Relaxed structures: Tl2HgSiSe4

Biaxial strain was applied to Tl2HgSiSe4 in the (100) plane. Positive strain is tensile. The atoms and the rest of the lattice relaxed, so that the only stress is the imposed one.

Tl2HgSiSe4 (I-42m), -1.5% biaxial strain in the (100) plane, relaxed in HSE06:
{"group": "I222", "cell": {"a": 6.684, "b": 8.012, "c": 8.239}, "sites": [["Hg", "2a", 0, 0, 0], ["Se", "8k", 0.2058, 0.3398, 0.6592], ["Si", "2b", 0, 0.5, 0.5], ["Tl", "2c", 0, 0, 0.5], ["Tl", "2d", 0, 0.5, 0]]}

Tl2HgSiSe4 (I-42m), -1.5% biaxial strain in the (100) plane, relaxed in PBEsol:
{"group": "I222", "cell": {"a": 6.581, "b": 7.8, "c": 8.035}, "sites": [["Hg", "2a", 0, 0, 0], ["Se", "8k", 0.2076, 0.3339, 0.6655], ["Si", "2b", 0, 0.5, 0.5], ["Tl", "2c", 0, 0, 0.5], ["Tl", "2d", 0, 0.5, 0]]}

Tl2HgSiSe4 (I-42m), -1.5% biaxial strain in the (100) plane, relaxed in r2SCAN:
{"group": "I222", "cell": {"a": 6.689, "b": 7.959, "c": 8.191}, "sites": [["Hg", "2a", 0, 0, 0], ["Se", "8k", 0.2054, 0.3382, 0.661], ["Si", "2b", 0, 0.5, 0.5], ["Tl", "2c", 0, 0, 0.5], ["Tl", "2d", 0, 0.5, 0]]}

Tl2HgSiSe4 (I-42m), +1.5% biaxial strain in the (100) plane, relaxed in HSE06:
{"group": "I222", "cell": {"a": 6.888, "b": 8.039, "c": 8.256}, "sites": [["Hg", "2a", 0, 0, 0], ["Se", "8k", 0.2053, 0.3421, 0.3434], ["Si", "2b", 0, 0.5, 0.5], ["Tl", "2c", 0, 0, 0.5], ["Tl", "2d", 0, 0.5, 0]]}

Tl2HgSiSe4 (I-42m), +1.5% biaxial strain in the (100) plane, relaxed in PBEsol:
{"group": "I222", "cell": {"a": 6.781, "b": 7.812, "c": 8.038}, "sites": [["Hg", "2a", 0, 0, 0], ["Se", "8k", 0.2072, 0.3362, 0.3369], ["Si", "2b", 0, 0.5, 0.5], ["Tl", "2c", 0, 0, 0.5], ["Tl", "2d", 0, 0.5, 0]]}

Tl2HgSiSe4 (I-42m), +1.5% biaxial strain in the (100) plane, relaxed in r2SCAN:
{"group": "I222", "cell": {"a": 6.893, "b": 7.979, "c": 8.202}, "sites": [["Hg", "2a", 0, 0, 0], ["Se", "8k", 0.2048, 0.3404, 0.3413], ["Si", "2b", 0, 0.5, 0.5], ["Tl", "2c", 0, 0, 0.5], ["Tl", "2d", 0, 0.5, 0]]}

Tl2HgSiSe4 (I-42m), +3% biaxial strain in the (100) plane, relaxed in HSE06:
{"group": "I222", "cell": {"a": 6.99, "b": 7.953, "c": 8.378}, "sites": [["Hg", "2a", 0, 0, 0], ["Se", "8k", 0.2049, 0.3427, 0.3453], ["Si", "2b", 0, 0.5, 0.5], ["Tl", "2c", 0, 0, 0.5], ["Tl", "2d", 0, 0.5, 0]]}

Tl2HgSiSe4 (I-42m), +3% biaxial strain in the (100) plane, relaxed in PBEsol:
{"group": "I222", "cell": {"a": 6.881, "b": 7.713, "c": 8.156}, "sites": [["Hg", "2a", 0, 0, 0], ["Se", "8k", 0.2068, 0.337, 0.3385], ["Si", "2b", 0, 0.5, 0.5], ["Tl", "2c", 0, 0, 0.5], ["Tl", "2d", 0, 0.5, 0]]}

Tl2HgSiSe4 (I-42m), +3% biaxial strain in the (100) plane, relaxed in r2SCAN:
{"group": "I222", "cell": {"a": 6.995, "b": 7.886, "c": 8.323}, "sites": [["Hg", "2a", 0, 0, 0], ["Se", "8k", 0.2043, 0.341, 0.343], ["Si", "2b", 0, 0.5, 0.5], ["Tl", "2c", 0, 0, 0.5], ["Tl", "2d", 0, 0.5, 0]]}

Tl2HgSiSe4 (I-42m), +3% biaxial strain in the (100) plane, other dimensions held, relaxed in HSE06:
{"group": "I222", "cell": {"a": 6.99, "b": 8.134, "c": 8.378}, "sites": [["Hg", "2a", 0, 0, 0], ["Se", "8k", 0.2046, 0.3445, 0.3464], ["Si", "2b", 0, 0.5, 0.5], ["Tl", "2c", 0, 0, 0.5], ["Tl", "2d", 0, 0.5, 0]]}

Tl2HgSiSe4 (I-42m), +3% biaxial strain in the (100) plane, other dimensions held, relaxed in PBEsol:
{"group": "I222", "cell": {"a": 6.881, "b": 7.919, "c": 8.156}, "sites": [["Hg", "2a", 0, 0, 0], ["Se", "8k", 0.2064, 0.3389, 0.3401], ["Si", "2b", 0, 0.5, 0.5], ["Tl", "2c", 0, 0, 0.5], ["Tl", "2d", 0, 0.5, 0]]}

Tl2HgSiSe4 (I-42m), +3% biaxial strain in the (100) plane, other dimensions held, relaxed in r2SCAN:
{"group": "I222", "cell": {"a": 6.995, "b": 8.081, "c": 8.323}, "sites": [["Hg", "2a", 0, 0, 0], ["Se", "8k", 0.204, 0.3428, 0.3443], ["Si", "2b", 0, 0.5, 0.5], ["Tl", "2c", 0, 0, 0.5], ["Tl", "2d", 0, 0.5, 0]]}
